Relaxed structures: Al5P4As

In Al5P4As, one As atom in 4 was replaced by S or Se. All runs used one cell of 40 atoms, in which the atoms and the lattice relaxed.

S substituting for As in Al5P4As (R3m), 1 in 4, relaxed in LDA (VASP):
{"group": "R3m", "cell": {"a": 7.737, "c": 47.19}, "sites": [["Al", "3a", 0, 0, 0.1015], ["Al", "3a", 0, 0, 0.3004], ["Al", "3a", 0, 0, 0.5015], ["Al", "3a", 0, 0, 0.6976], ["Al", "3a", 0, 0, 0.8993], ["Al", "9b", 0.0001, 0.5001, 0.2989], ["Al", "9b", 0.0012, 0.5006, 0.9003], ["Al", "9b", 0.0016, 0.5008, 0.1022], ["Al", "9b", 0.1678, 0.3357, 0.834], ["Al", "9b", 0.1678, 0.3357, 0.0318], ["As", "9b", 0.1681, 0.3361, 0.384], ["P", "3a", 0, 0, 0.2504], ["P", "3a", 0, 0, 0.4515], ["P", "3a", 0, 0, 0.6482], ["P", "3a", 0, 0, 0.8492], ["P", "9b", 0.0009, 0.5005, 0.8504], ["P", "9b", 0.0035, 0.5018, 0.6492], ["P", "9b", 0.1672, 0.3344, 0.5825], ["P", "9b", 0.1675, 0.3349, 0.7837], ["S", "3a", 0, 0, 0.0498]]}

Se substituting for As in Al5P4As (R3m), 1 in 4, relaxed in LDA (VASP):
{"group": "R3m", "cell": {"a": 7.753, "c": 47.337}, "sites": [["Al", "3a", 0, 0, 0.1036], ["Al", "3a", 0, 0, 0.2994], ["Al", "3a", 0, 0, 0.5014], ["Al", "3a", 0, 0, 0.6975], ["Al", "3a", 0, 0, 0.8997], ["Al", "9b", 0.0004, 0.5002, 0.9001], ["Al", "9b", 0.0005, 0.5002, 0.2988], ["Al", "9b", 0.0017, 0.5008, 0.1022], ["Al", "9b", 0.1672, 0.3343, 0.8344], ["Al", "9b", 0.1728, 0.3456, 0.031], ["As", "9b", 0.1684, 0.3369, 0.384], ["P", "3a", 0, 0, 0.2497], ["P", "3a", 0, 0, 0.4515], ["P", "3a", 0, 0, 0.6482], ["P", "3a", 0, 0, 0.8499], ["P", "9b", 0.0004, 0.5002, 0.8503], ["P", "9b", 0.0009, 0.5004, 0.451], ["P", "9b", 0.0017, 0.5009, 0.6486], ["P", "9b", 0.1669, 0.3338, 0.5826], ["Se", "3a", 0, 0, 0.0501]]}
